Relaxed structures: VNbCSi

Biaxial strain was applied to VNbCSi in the (0001) plane. Positive strain is tensile. The atoms and the rest of the lattice relaxed, so that the only stress is the imposed one.

VNbCSi (R3m), -0.5% biaxial strain in the (0001) plane, relaxed in PBE (GPAW):
{"group": "R3m", "cell": {"a": 3.027, "c": 19.555}, "sites": [["C", "3a", 0, 0, 0.756], ["Nb", "3a", 0, 0, 0.0235], ["Si", "3a", 0, 0, 0.2452], ["V", "3a", 0, 0, 0.4753]]}

VNbCSi (R3m), -1% biaxial strain in the (0001) plane, relaxed in PBE (GPAW):
{"group": "R3m", "cell": {"a": 3.011, "c": 19.655}, "sites": [["C", "3a", 0, 0, 0.756], ["Nb", "3a", 0, 0, 0.0234], ["Si", "3a", 0, 0, 0.2453], ["V", "3a", 0, 0, 0.4753]]}

VNbCSi (R3m), -1.5% biaxial strain in the (0001) plane, relaxed in PBE (GPAW):
{"group": "R3m", "cell": {"a": 2.996, "c": 19.753}, "sites": [["C", "3a", 0, 0, 0.244], ["Nb", "3a", 0, 0, 0.9767], ["Si", "3a", 0, 0, 0.7547], ["V", "3a", 0, 0, 0.5246]]}

VNbCSi (R3m), -1.5% biaxial strain in the (0001) plane, other dimensions held, relaxed in PBE (GPAW):
{"group": "R3m", "cell": {"a": 2.996, "c": 19.455}, "sites": [["C", "3a", 0, 0, 0.2439], ["Nb", "3a", 0, 0, 0.9771], ["Si", "3a", 0, 0, 0.7549], ["V", "3a", 0, 0, 0.5241]]}
